Relaxed structures: Ta2CS

The outermost plane of C on both faces of a (11-20) film of Ta2CS was replaced by B, N or Si. The film has 20 atoms in its cell. They relaxed, at the in-plane lattice that an earlier step gave it.

A (11-20) film of Ta2CS, about 8 Å thick (on the ordered crystal's own axes), relaxed in PBEsol:
20
Lattice="6.2379 0.0007 0 -1.6763 5.3432 0 0 0 19.4672" pbc="T T F"
S -0.838 2.672 6.387
C 3.119 0 6.508
Ta 1.553 1.368 6.7
Ta 3.009 3.976 6.7
S 0 0 8.085
Ta 3.993 1.252 8.092
Ta 0.568 4.092 8.092
C 2.281 2.672 8.176
C 3.119 0 9.734
Ta 1.551 1.409 9.734
S -0.838 2.672 9.734
Ta 3.011 3.935 9.734
C 2.281 2.672 11.292
S 0 0 11.382
Ta 3.993 1.252 11.375
Ta 0.568 4.092 11.375
Ta 1.553 1.368 12.767
Ta 3.009 3.976 12.767
C 3.119 0 12.959
S -0.838 2.672 13.08

A (11-20) film of Ta2CS, about 8 Å thick (on the ordered crystal's own axes), with B for the outermost C, relaxed in PBEsol:
20
Lattice="6.2379 0.0007 0 -1.6763 5.3432 0 0 0 19.6927" pbc="T T F"
S -0.838 2.672 6.415
B 3.119 0 6.541
Ta 1.421 1.432 6.854
Ta 3.141 3.912 6.854
Ta 4.013 1.262 8.128
Ta 0.549 4.082 8.128
S 0 0 8.225
C 2.281 2.672 8.292
C 3.119 0 9.846
Ta 1.568 1.39 9.846
S -0.838 2.672 9.846
Ta 2.994 3.954 9.846
C 2.281 2.672 11.401
S 0 0 11.468
Ta 4.013 1.262 11.564
Ta 0.549 4.082 11.564
Ta 1.421 1.432 12.839
Ta 3.141 3.912 12.839
B 3.119 0 13.152
S -0.838 2.672 13.278

A (11-20) film of Ta2CS, about 8 Å thick (on the ordered crystal's own axes), with N for the outermost C, relaxed in PBEsol:
20
Lattice="6.2379 0.0007 0 -1.6763 5.3432 0 0 0 19.6927" pbc="T T F"
S -0.838 2.672 6.533
N 3.119 0 6.633
Ta 1.608 1.354 6.822
Ta 2.953 3.99 6.822
S 0 0 8.152
Ta 3.996 1.237 8.223
Ta 0.566 4.107 8.223
C 2.281 2.672 8.31
C 3.119 0 9.846
Ta 1.541 1.397 9.846
S -0.838 2.672 9.846
Ta 3.021 3.947 9.846
C 2.281 2.672 11.383
S 0 0 11.541
Ta 3.996 1.237 11.47
Ta 0.566 4.107 11.47
Ta 1.608 1.354 12.871
Ta 2.953 3.99 12.871
N 3.119 0 13.059
S -0.838 2.672 13.16

A (11-20) film of Ta2CS, about 8 Å thick (on the ordered crystal's own axes), with Si for the outermost C, relaxed in PBEsol:
20
Lattice="6.2379 0.0007 0 -1.6763 5.3432 0 0 0 19.6927" pbc="T T F"
Si 3.119 0 6.001
S -0.838 2.672 6.399
Ta 1.329 1.546 6.837
Ta 3.233 3.798 6.837
S 0 0 8.184
Ta 4.012 1.208 8.2
Ta 0.549 4.136 8.2
C 2.281 2.672 8.326
C 3.119 0 9.846
Ta 1.545 1.404 9.846
S -0.838 2.672 9.846
Ta 3.017 3.939 9.846
C 2.281 2.672 11.366
S 0 0 11.509
Ta 4.012 1.208 11.493
Ta 0.549 4.136 11.493
Ta 1.329 1.546 12.856
Ta 3.233 3.798 12.856
S -0.838 2.672 13.294
Si 3.119 0 13.691
